Relaxed structures: Sc4Sb3Se

Biaxial strain was applied to Sc4Sb3Se in the (001) plane. Positive strain is tensile. Indices refer to the conventional cell of the ordered crystal (Cmmm). On the cubic axes of the simpler crystal in which Se and Sb aren't told apart, (001) is of the type {110}. The atoms and the rest of the lattice relaxed, so that the only stress is the imposed one.

Sc4Sb3Se (Cmmm), relaxed in PBEsol (VASP):
{"group": "Cmmm", "cell": {"a": 8.098, "b": 11.423, "c": 4.034}, "sites": [["Sb", "2c", 0, 0.5, 0.5], ["Sb", "4e", 0.25, 0.25, 0], ["Sc", "4g", 0.242, 0, 0], ["Sc", "4j", 0, 0.2452, 0.5], ["Se", "2d", 0, 0, 0.5]]}

Sc4Sb3Se (Cmmm), relaxed in vdW-DF3-opt2 (Quantum ESPRESSO):
{"group": "Cmmm", "cell": {"a": 8.136, "b": 11.481, "c": 4.056}, "sites": [["Sb", "2c", 0, 0.5, 0.5], ["Sb", "4e", 0.25, 0.25, 0], ["Sc", "4g", 0.243, 0, 0], ["Sc", "4j", 0, 0.2457, 0.5], ["Se", "2d", 0, 0, 0.5]]}

Sc4Sb3Se (Cmmm), -0.5% biaxial strain in the (001) plane, relaxed in r2SCAN (VASP):
{"group": "Cmmm", "cell": {"a": 8.165, "b": 11.521, "c": 4.105}, "sites": [["Sb", "2c", 0, 0.5, 0.5], ["Sb", "4e", 0.25, 0.25, 0], ["Sc", "4g", 0.2443, 0, 0], ["Sc", "4j", 0, 0.2461, 0.5], ["Se", "2d", 0, 0, 0.5]]}

Sc4Sb3Se (Cmmm), -0.5% biaxial strain in the (001) plane, relaxed in PBEsol (VASP):
{"group": "Cmmm", "cell": {"a": 8.057, "b": 11.365, "c": 4.049}, "sites": [["Sb", "2c", 0, 0.5, 0.5], ["Sb", "4e", 0.25, 0.25, 0], ["Sc", "4g", 0.2421, 0, 0], ["Sc", "4j", 0, 0.245, 0.5], ["Se", "2d", 0, 0, 0.5]]}

Sc4Sb3Se (Cmmm), +0.5% biaxial strain in the (001) plane, relaxed in r2SCAN (VASP):
{"group": "Cmmm", "cell": {"a": 8.247, "b": 11.637, "c": 4.077}, "sites": [["Sb", "2c", 0, 0.5, 0.5], ["Sb", "4e", 0.25, 0.25, 0], ["Sc", "4g", 0.2443, 0, 0], ["Sc", "4j", 0, 0.2467, 0.5], ["Se", "2d", 0, 0, 0.5]]}

Sc4Sb3Se (Cmmm), +0.5% biaxial strain in the (001) plane, relaxed in PBEsol (VASP):
{"group": "Cmmm", "cell": {"a": 8.138, "b": 11.48, "c": 4.019}, "sites": [["Sb", "2c", 0, 0.5, 0.5], ["Sb", "4e", 0.25, 0.25, 0], ["Sc", "4g", 0.2419, 0, 0], ["Sc", "4j", 0, 0.2455, 0.5], ["Se", "2d", 0, 0, 0.5]]}

Sc4Sb3Se (Cmmm), +1% biaxial strain in the (001) plane, relaxed in r2SCAN (VASP):
{"group": "Cmmm", "cell": {"a": 8.288, "b": 11.695, "c": 4.063}, "sites": [["Sb", "2c", 0, 0.5, 0.5], ["Sb", "4e", 0.25, 0.25, 0], ["Sc", "4g", 0.2443, 0, 0], ["Sc", "4j", 0, 0.247, 0.5], ["Se", "2d", 0, 0, 0.5]]}

Sc4Sb3Se (Cmmm), +1% biaxial strain in the (001) plane, relaxed in PBEsol (VASP):
{"group": "Cmmm", "cell": {"a": 8.179, "b": 11.537, "c": 4.004}, "sites": [["Sb", "2c", 0, 0.5, 0.5], ["Sb", "4e", 0.25, 0.25, 0], ["Sc", "4g", 0.2419, 0, 0], ["Sc", "4j", 0, 0.2458, 0.5], ["Se", "2d", 0, 0, 0.5]]}

Sc4Sb3Se (Cmmm), +1% biaxial strain in the (001) plane, relaxed in vdW-DF3-opt2 (Quantum ESPRESSO):
{"group": "Cmmm", "cell": {"a": 8.217, "b": 11.596, "c": 4.028}, "sites": [["Sb", "2c", 0, 0.5, 0.5], ["Sb", "4e", 0.25, 0.25, 0], ["Sc", "4g", 0.2428, 0, 0], ["Sc", "4j", 0, 0.2463, 0.5], ["Se", "2d", 0, 0, 0.5]]}

Sc4Sb3Se (Cmmm), +1% biaxial strain in the (001) plane, other dimensions held, relaxed in r2SCAN (VASP):
{"group": "Cmmm", "cell": {"a": 8.288, "b": 11.695, "c": 4.091}, "sites": [["Sb", "2c", 0, 0.5, 0.5], ["Sb", "4e", 0.25, 0.25, 0], ["Sc", "4g", 0.2447, 0, 0], ["Sc", "4j", 0, 0.2469, 0.5], ["Se", "2d", 0, 0, 0.5]]}

Sc4Sb3Se (Cmmm), +1% biaxial strain in the (001) plane, other dimensions held, relaxed in PBEsol (VASP):
{"group": "Cmmm", "cell": {"a": 8.179, "b": 11.537, "c": 4.034}, "sites": [["Sb", "2c", 0, 0.5, 0.5], ["Sb", "4e", 0.25, 0.25, 0], ["Sc", "4g", 0.2423, 0, 0], ["Sc", "4j", 0, 0.2457, 0.5], ["Se", "2d", 0, 0, 0.5]]}
